Relaxed structures: CsBr

One point defect at a time was put into strained CsBr: Cs vacancy; Br interstitial; H interstitial. The perfect cell has 32 atoms. Its lattice was held, and the atoms relaxed.

A neutral Cs vacancy in CsBr (I4/mmm), under -1.5% of biaxial strain in the (001) plane, 32-atom cell, spin-polarized, relaxed in PBE (Quantum ESPRESSO):
{"group": "I4/mmm", "cell": {"a": 14.552, "c": 14.838}, "sites": [["Br", "4d", 0, 0.5, 0.25], ["Br", "4e", 0, 0, 0.2628], ["Br", "8f", 0.25, 0.25, 0.25], ["Br", "8i", 0, 0.2586, 0], ["Br", "8j", 0, 0.2504, 0.5], ["Cs", "2b", 0, 0, 0.5], ["Cs", "4c", 0, 0.5, 0], ["Cs", "8h", 0.2483, 0.2483, 0], ["Cs", "16n", 0, 0.2483, 0.2479]]}

A neutral Br interstitial in CsBr (I4/mmm), under -1.5% of biaxial strain in the (001) plane, 32-atom cell, spin-polarized, relaxed in PBE (Quantum ESPRESSO):
{"group": "I-42m", "cell": {"a": 14.552, "c": 14.838}, "sites": [["Br", "2b", 0, 0, 0.5], ["Br", "8i", 0.1263, 0.1263, 0.8761], ["Br", "8i", 0.1307, 0.1307, 0.3541], ["Br", "16j", 0.1221, 0.3749, 0.1233], ["Cs", "8i", 0.1243, 0.1243, 0.1175], ["Cs", "8i", 0.1333, 0.1333, 0.6351], ["Cs", "16j", 0.1237, 0.3756, 0.3743]]}

A neutral H interstitial in CsBr (I4/mmm), under -1.5% of biaxial strain in the (001) plane, 32-atom cell, spin-polarized, relaxed in PBE (Quantum ESPRESSO):
{"group": "I-42m", "cell": {"a": 14.552, "c": 14.838}, "sites": [["Br", "8i", 0.1248, 0.1248, 0.3751], ["Br", "8i", 0.1252, 0.1252, 0.8756], ["Br", "16j", 0.1245, 0.3748, 0.1252], ["Cs", "8i", 0.1248, 0.1248, 0.1251], ["Cs", "8i", 0.1258, 0.1258, 0.6259], ["Cs", "16j", 0.1248, 0.3748, 0.3752], ["H", "2b", 0, 0, 0.5]]}
